Relaxed structures: ZnHg4Se2Te3

In ZnHg4Se2Te3, every Hg atom was replaced by Be, Mg or Pb. Each began in the structure of ZnHg4Se2Te3, and the atoms and the lattice relaxed within its symmetry.

ZnHg4Se2Te3 (I-4m2), relaxed in r2SCAN+rVV10+SOC:
{"group": "I-4m2", "cell": {"a": 4.431, "c": 31.361}, "sites": [["Hg", "4e", 0, 0, 0.1006], ["Hg", "4e", 0, 0, 0.304], ["Se", "4f", 0, 0.5, 0.6483], ["Te", "2c", 0, 0.5, 0.25], ["Te", "4f", 0, 0.5, 0.0463], ["Zn", "2b", 0, 0, 0.5]]}

ZnBe4Se2Te3 (I-4m2), relaxed in PBEsol:
{"group": "I-4m2", "cell": {"a": 3.897, "c": 27.644}, "sites": [["Be", "4e", 0, 0, 0.1114], ["Be", "4e", 0, 0, 0.3014], ["Se", "4f", 0, 0.5, 0.655], ["Te", "2c", 0, 0.5, 0.25], ["Te", "4f", 0, 0.5, 0.0604], ["Zn", "2b", 0, 0, 0.5]]}

ZnBe4Se2Te3 (I-4m2), relaxed in r2SCAN+rVV10+SOC:
{"group": "I-4m2", "cell": {"a": 3.914, "c": 27.777}, "sites": [["Be", "4e", 0, 0, 0.1112], ["Be", "4e", 0, 0, 0.3015], ["Se", "4f", 0, 0.5, 0.6549], ["Te", "2c", 0, 0.5, 0.25], ["Te", "4f", 0, 0.5, 0.0601], ["Zn", "2b", 0, 0, 0.5]]}

ZnMg4Se2Te3 (I-4m2), relaxed in PBEsol (doubtful: two programs disagree under PBEsol):
{"group": "I-4m2", "cell": {"a": 4.36, "c": 30.789}, "sites": [["Mg", "4e", 0, 0, 0.1033], ["Mg", "4e", 0, 0, 0.3048], ["Se", "4f", 0, 0.5, 0.6492], ["Te", "2c", 0, 0.5, 0.25], ["Te", "4f", 0, 0.5, 0.0482], ["Zn", "2b", 0, 0, 0.5]]}

ZnMg4Se2Te3 (I-4m2), relaxed in r2SCAN+rVV10+SOC:
{"group": "I-4m2", "cell": {"a": 4.361, "c": 30.78}, "sites": [["Mg", "4e", 0, 0, 0.1036], ["Mg", "4e", 0, 0, 0.3048], ["Se", "4f", 0, 0.5, 0.6494], ["Te", "2c", 0, 0.5, 0.25], ["Te", "4f", 0, 0.5, 0.0487], ["Zn", "2b", 0, 0, 0.5]]}

ZnPb4Se2Te3 (I-4m2), unstable to distortion according to a learned potential, relaxed in PBEsol:
{"group": "I-4m2", "cell": {"a": 4.631, "c": 36.338}, "sites": [["Pb", "4e", 0, 0, 0.0949], ["Pb", "4e", 0, 0, 0.3069], ["Se", "4f", 0, 0.5, 0.6441], ["Te", "2c", 0, 0.5, 0.25], ["Te", "4f", 0, 0.5, 0.0374], ["Zn", "2b", 0, 0, 0.5]]}

ZnPb4Se2Te3 (I-4m2), unstable to distortion according to a learned potential, relaxed in r2SCAN+rVV10+SOC:
{"group": "I-4m2", "cell": {"a": 4.588, "c": 37.127}, "sites": [["Pb", "4e", 0, 0, 0.0948], ["Pb", "4e", 0, 0, 0.3068], ["Se", "4f", 0, 0.5, 0.6441], ["Te", "2c", 0, 0.5, 0.25], ["Te", "4f", 0, 0.5, 0.0375], ["Zn", "2b", 0, 0, 0.5]]}

ZnPb4Se2Te3 (I-4m2), held on the lattice of ZnHg4Se2Te3, relaxed in r2SCAN:
{"group": "I-4m2", "cell": {"a": 4.479, "c": 31.579}, "sites": [["Pb", "4e", 0, 0, 0.0946], ["Pb", "4e", 0, 0, 0.3088], ["Se", "4f", 0, 0.5, 0.6424], ["Te", "2c", 0, 0.5, 0.25], ["Te", "4f", 0, 0.5, 0.0358], ["Zn", "2b", 0, 0, 0.5]]}

ZnPb4Se2Te3 (I-4m2), held on the lattice of ZnHg4Se2Te3, relaxed in PBEsol:
{"group": "I-4m2", "cell": {"a": 4.444, "c": 31.253}, "sites": [["Pb", "4e", 0, 0, 0.0943], ["Pb", "4e", 0, 0, 0.3092], ["Se", "4f", 0, 0.5, 0.6418], ["Te", "2c", 0, 0.5, 0.25], ["Te", "4f", 0, 0.5, 0.0355], ["Zn", "2b", 0, 0, 0.5]]}

ZnPb4Se2Te3 (I-4m2), held on the lattice of ZnHg4Se2Te3, relaxed in r2SCAN+rVV10+SOC:
{"group": "I-4m2", "cell": {"a": 4.44, "c": 31.256}, "sites": [["Pb", "4e", 0, 0, 0.0944], ["Pb", "4e", 0, 0, 0.3093], ["Se", "4f", 0, 0.5, 0.6418], ["Te", "2c", 0, 0.5, 0.25], ["Te", "4f", 0, 0.5, 0.0357], ["Zn", "2b", 0, 0, 0.5]]}
